Trigonal Pt2Ge3Se5 from first principles

This crystal was built from Sn2Ge3Se5 (R-3m; itself made from GeSe by substitution) by replacing Sn by Pt.

Structure relaxed by r2SCAN in our DFT code. Relaxed separately: PBEsol (our DFT code) and the machine-learned potential PET-MAD-S 1.6.

Computing times, on virtual CPUs of a shared AMD EPYC server
Method | k-points | One run
r2SCAN (our DFT code) | 10×10×10 | 1.8 min on 2 CPUs
r2SCAN (VASP) | 10×10×10 | not given
PBEsol (our DFT code) | 10×10×10 | 1.7 min on 1 CPU
HSE06 (our DFT code) | 5×5×5 | 57 s on 6 CPUs
PET-MAD-S 1.6 | n/a | under 1 s on 1 CPU
One run is the wall time to compute the 10-atom cell from scratch, at fixed geometry with those k-points, plus any analysis of its bands, orbitals and charges, which differs between methods.

A machine-learned potential finds that this structure, once disturbed, distorts and gains at least 85 meV per atom. The density of states is a broadened average over interpolated bands, and can be 20% or more from the value at the Fermi level itself.

The crystal is trigonal (R-3m). Its primitive cell in extended XYZ format, in Å:
10
Lattice="-3.8664 0 0 1.9332 -3.3484 0 1.9332 1.1161 15.374" pbc="T T T"
Ge 0 0 9.333
Ge 0 -2.232 6.041
Ge 0 0 0
Se 0 -2.232 10.975
Se 1.933 -1.116 7.687
Se 0 0 4.399
Se 0 -2.232 1.637
Se 0 0 13.737
Pt 1.933 -1.116 12.347
Pt -1.933 -1.116 3.027

Method | Formation energy (eV/atom) | Volume per atom (Å³) | Bulk modulus (GPa) | Density of states at E_F (states/eV per atom)
r2SCAN | −0.074 | 19.90 | n/a | 0.42
PBEsol | −0.147 | 19.44 | n/a | 0.44
PET-MAD-S 1.6 | −0.082 | 19.91 | 80 | n/a

It has no band gap in r2SCAN, and the states at the Fermi level are mainly Se p and Pt d. With 13×13×13 k-points in place of 10×10×10, r2SCAN gives a density of states at E_F of 0.49 states/eV per atom.

At 0 K, PET-MAD-S 1.6 finds it unstable, with imaginary vibration at the zone centre (down to 118i cm⁻¹).